Ti4STe7 (P3m1)

Ti4STe7 was derived from Mo4STe7 (P3m1; itself made from MoTe2 by substitution) by replacing Mo by Ti.

VASP relaxed the cell in rev-vdW-DF2, with PBE PAW potentials (S, Ti_sv, Te), a 450 eV cutoff, Gaussian smearing of 0.1 eV.

Computing times, on virtual CPUs of a shared server
Method | k-points | One run
rev-vdW-DF2 (VASP) | 10×10×1 | 4.6 min on 8 CPUs
MS2 (VASP) | 10×10×1 | 20 min on 2 CPUs
One run is the wall time to compute the 12-atom cell from scratch, at fixed geometry with those k-points, plus any analysis of its bands, orbitals and charges, which differs between methods.

The formation energy's elemental references include the S8 molecule.

The crystal is trigonal (P3m1). Its primitive cell in POSCAR format:
Ti4STe7
1.0
1.8451 3.1958 0
-3.6902 0 0
0 0 26.5988
S Ti Te
1 4 7
Direct
0.6667 0.3333 0.9352
0.6667 0.3333 0.1163
0.3333 0.6667 0.3733
0.6667 0.3333 0.6296
0.3333 0.6667 0.8893
0.6667 0.3333 0.3063
0.3333 0.6667 0.0494
0.3333 0.6667 0.1834
0.6667 0.3333 0.4404
0.6667 0.3333 0.8176
0.3333 0.6667 0.5626
0.3333 0.6667 0.6966

Property | rev-vdW-DF2
Formation energy (eV/atom) | −0.691
Volume per atom (Å³) | 26.14

It has no band gap in rev-vdW-DF2.